Relaxed structures: RhGe

In RhGe, every Rh atom was replaced by Ni, Pd or La. Each began in the structure of RhGe, and the atoms and the lattice relaxed within its symmetry.

LaGe (Cmcm), unstable to distortion according to a learned potential, relaxed in PBEsol (Quantum ESPRESSO):
{"group": "Cmcm", "cell": {"a": 3.579, "b": 7.958, "c": 7.976}, "sites": [["Ge", "4c", 0, 0.2977, 0.25], ["La", "4a", 0, 0, 0]]}

NiGe (Pnma), held on the lattice of RhGe, relaxed in PBEsol (Quantum ESPRESSO):
{"group": "Pnma", "cell": {"a": 5.655, "b": 3.265, "c": 6.425}, "sites": [["Ge", "4c", 0.2005, 0.25, 0.5735], ["Ni", "4c", 0.0037, 0.75, 0.8017]]}
